Relaxed structures: In2Al3P2As3

In In2Al3P2As3, one P atom in 6 (next to 4 Al) was replaced by Si, S or Te. All runs used one cell of 30 atoms, in which the atoms and the lattice relaxed.

In2Al3P2As3 (Cm), relaxed in r2SCAN (VASP):
{"group": "Cm", "cell": {"a": 7.047, "b": 4.069, "c": 16.878, "beta": 98.0}, "sites": [["Al", "2a", 0.0992, 0.5, 0.7976], ["Al", "2a", 0.2044, 0, 0.6136], ["Al", "2a", 0.4976, 0.5, 0.9927], ["As", "2a", 0.156, 0, 0.4677], ["As", "2a", 0.2499, 0.5, 0.2495], ["As", "2a", 0.4485, 0.5, 0.8456], ["In", "2a", 0.302, 0.5, 0.4059], ["In", "2a", 0.3958, 0, 0.1875], ["P", "2a", 0.0518, 0.5, 0.6557], ["P", "2a", 0.3448, 0, 0.0343]]}

In2Al3P2As3 (Cm), relaxed in PBEsol (GPAW):
{"group": "Cm", "cell": {"a": 7.039, "b": 4.065, "c": 16.83, "beta": 98.01}, "sites": [["Al", "2a", 0.0021, 0, 0.0065], ["Al", "2a", 0.2956, 0.5, 0.3864], ["Al", "2a", 0.4008, 0, 0.2023], ["As", "2a", 0.0514, 0, 0.1542], ["As", "2a", 0.2502, 0, 0.7507], ["As", "2a", 0.3443, 0.5, 0.5331], ["In", "2a", 0.1041, 0.5, 0.8123], ["In", "2a", 0.1981, 0, 0.5945], ["P", "2a", 0.1549, 0.5, 0.9651], ["P", "2a", 0.4484, 0, 0.3448]]}

Si substituting for P (next to 4 Al) in In2Al3P2As3 (Cm), 1 in 6, relaxed in r2SCAN (VASP):
30
Lattice="-0.0024 -7.0659 0.0007 -6.1157 3.5309 -0.0015 2.0356 -1.1752 -16.7509" pbc="T T T"
Al -4.078 -4.706 -16.619
Al -0.006 -4.715 -16.618
Al -2.046 -1.174 -16.618
As -4.076 -4.705 -14.17
As -0.006 -4.717 -14.17
As -2.05 -1.172 -14.17
Al -4.082 -2.354 -13.353
Al -0.004 -2.353 -13.374
Al -2.042 1.179 -13.353
P -4.08 -2.355 -10.976
P -2.04 1.178 -10.976
Si -0.002 -2.355 -10.94
Al -0.003 -7.035 -10.335
Al -2.067 -3.548 -10.335
Al -4.053 -0.016 -10.335
As -0.003 -7.047 -7.842
As -2.057 -3.542 -7.843
As -4.064 -0.01 -7.844
In -0.002 -4.695 -6.793
In -2.027 -1.186 -6.795
In -4.091 2.346 -6.795
As -0.003 -4.704 -4.172
As -2.035 -1.181 -4.176
As -4.083 2.352 -4.174
In -4.078 -2.356 -3.125
In -0.001 -2.355 -3.108
In -2.039 1.176 -3.125
P -4.076 -2.354 -0.572
P -0.005 -2.353 -0.56
P -2.039 1.173 -0.572

Si substituting for P (next to 4 Al) in In2Al3P2As3 (Cm), 1 in 6, relaxed in PBEsol (GPAW):
30
Lattice="-0.0031 -7.0573 0.001 -6.1072 3.526 -0.002 2.0316 -1.1729 -16.6951" pbc="T T T"
Al -4.074 -4.699 -16.576
Al -0.008 -4.71 -16.575
Al -2.045 -1.173 -16.575
As -4.074 -4.7 -14.124
As -0.008 -4.709 -14.123
As -2.047 -1.171 -14.124
Al -4.078 -2.351 -13.308
Al -0.005 -2.35 -13.323
Al -2.04 1.177 -13.308
P -4.075 -2.353 -10.93
Si -0.003 -2.352 -10.89
P -2.038 1.176 -10.93
Al -0.004 -7.025 -10.303
Al -2.066 -3.545 -10.304
Al -4.047 -0.017 -10.304
As -0.004 -7.038 -7.808
As -2.055 -3.538 -7.809
As -4.059 -0.01 -7.811
In -0.002 -4.689 -6.767
In -2.024 -1.184 -6.77
In -4.085 2.343 -6.769
As -0.004 -4.697 -4.157
As -2.032 -1.18 -4.162
As -4.079 2.348 -4.159
In -4.073 -2.353 -3.118
In -0.003 -2.351 -3.098
In -2.037 1.174 -3.118
P -4.07 -2.351 -0.579
P -0.006 -2.349 -0.564
P -2.037 1.171 -0.579

S substituting for P (next to 4 Al) in In2Al3P2As3 (Cm), 1 in 6, relaxed in r2SCAN (VASP):
30
Lattice="0.0078 -7.0638 -0.0014 -6.129 3.5386 0.0027 2.0486 -1.1827 -16.615" pbc="T T T"
Al 0.005 -4.699 -16.482
Al -2.034 -1.179 -16.482
Al -4.095 2.354 -16.48
As 0.013 -4.711 -14.018
As -2.027 -1.183 -14.013
As -4.081 2.353 -14.015
Al -4.075 -2.354 -13.257
Al 0.012 -2.36 -13.278
Al -2.037 1.177 -13.257
P -2.027 -5.878 -10.9
P -4.082 -2.361 -10.899
S 0.005 -2.356 -10.902
Al 0 -6.976 -10.209
Al -2.118 -3.567 -10.207
Al -3.999 -0.044 -10.219
As -2.021 -3.521 -7.791
As -4.094 0.01 -7.798
As 0.001 -0.019 -7.791
In -4.065 -4.7 -6.761
In 0.008 -4.723 -6.762
In -2.054 -1.167 -6.753
As -4.07 -4.708 -4.144
As 0.012 -4.715 -4.145
As -2.033 -1.179 -4.137
In -4.077 -2.353 -3.107
In 0.012 -2.36 -3.111
In -2.039 1.178 -3.107
P -2.04 -5.877 -0.547
P -0.001 -2.353 -0.546
P -4.089 -2.35 -0.546

S substituting for P (next to 4 Al) in In2Al3P2As3 (Cm), 1 in 6, relaxed in PBEsol (GPAW):
30
Lattice="0.0081 -7.0622 -0.0014 -6.1282 3.5381 0.0028 2.0486 -1.1827 -16.5552" pbc="T T T"
Al 0.004 -4.697 -16.438
Al -2.033 -1.179 -16.435
Al 2.033 -1.184 -16.438
As 0.014 -4.71 -13.972
As -2.026 -1.183 -13.965
As -4.079 2.352 -13.969
Al -2.028 -5.885 -13.221
Al -4.075 -2.354 -13.219
Al 0.013 -2.36 -13.238
P -2.025 -5.872 -10.857
P -4.085 -2.364 -10.856
S 0.007 -2.357 -10.85
Al -0.003 -6.99 -10.17
Al -2.105 -3.555 -10.168
Al -4.006 -0.039 -10.182
As -4.095 0.011 -7.754
As -2.018 -3.517 -7.745
As 0 -0.023 -7.745
In -4.062 -4.698 -6.731
In 0.008 -4.724 -6.732
In -2.056 -1.166 -6.72
As -4.067 -4.706 -4.126
As 0.013 -4.716 -4.127
As -2.033 -1.179 -4.115
In -2.03 -5.884 -3.099
In -4.076 -2.353 -3.098
In 0.014 -2.36 -3.106
P -2.04 -5.874 -0.551
P 0 -2.353 -0.553
P -4.091 -2.349 -0.55

Te substituting for P (next to 4 Al) in In2Al3P2As3 (Cm), 1 in 6, relaxed in r2SCAN (VASP):
30
Lattice="0.0133 -7.1218 -0.0019 -6.1877 3.5725 0.0037 2.07 -1.1951 -16.7601" pbc="T T T"
Al 0.014 -4.763 -16.673
Al -4.096 -4.737 -16.671
Al -2.057 -1.184 -16.672
As 0.02 -4.785 -14.203
As -4.074 -4.731 -14.201
As -2.068 -1.177 -14.197
Al 0.016 -2.381 -13.645
Al -4.11 -2.369 -13.413
Al -2.057 1.187 -13.413
P -2.042 -5.925 -11.019
P -4.118 -2.376 -11.017
Te 0.013 -2.379 -10.966
Al 0.005 -6.852 -10.2
Al -2.291 -3.685 -10.198
Al -3.874 -0.135 -10.207
As 0.015 -7.112 -7.791
As -2.061 -3.563 -7.789
As -4.106 -0.001 -7.795
In 0.01 -4.745 -6.769
In -2.058 -1.183 -6.766
In -4.127 2.379 -6.765
As 0.011 -4.741 -4.151
As -2.049 -1.189 -4.15
As -4.13 2.377 -4.147
In -4.116 -2.363 -3.142
In 0.003 -2.373 -3.125
In -2.065 1.189 -3.142
P -4.108 -2.365 -0.576
P 0 -2.372 -0.563
P -2.059 1.183 -0.576

Te substituting for P (next to 4 Al) in In2Al3P2As3 (Cm), 1 in 6, relaxed in PBEsol (GPAW):
30
Lattice="0.017 -7.1086 0.0021 -6.1817 3.569 -0.0043 2.0518 -1.1846 -16.7236" pbc="T T T"
Al -4.098 -4.719 -16.656
Al 0.006 -4.75 -16.654
Al -2.066 -1.174 -16.657
As 0.01 -4.771 -14.18
As -4.078 -4.712 -14.182
As -2.081 -1.165 -14.18
Al 0.001 -2.367 -13.623
Al -4.118 -2.355 -13.398
Al -2.069 1.194 -13.398
P -2.053 -5.907 -10.998
P -4.125 -2.358 -11
Te -0.002 -2.365 -10.943
Al -0.004 -6.835 -10.168
Al -2.297 -3.668 -10.17
Al -3.896 -0.117 -10.179
As 0.012 -7.102 -7.753
As -2.058 -3.548 -7.755
As -4.118 0.011 -7.76
In -4.11 -4.721 -6.741
In 0.001 -4.739 -6.738
In -2.072 -1.17 -6.746
As 0.013 -4.733 -4.133
As -2.046 -1.185 -4.141
As -4.125 2.375 -4.137
In -4.111 -2.355 -3.139
In 0 -2.366 -3.119
In -2.065 1.188 -3.139
P -4.094 -2.361 -0.585
P 0.007 -2.37 -0.57
P -2.051 1.177 -0.585
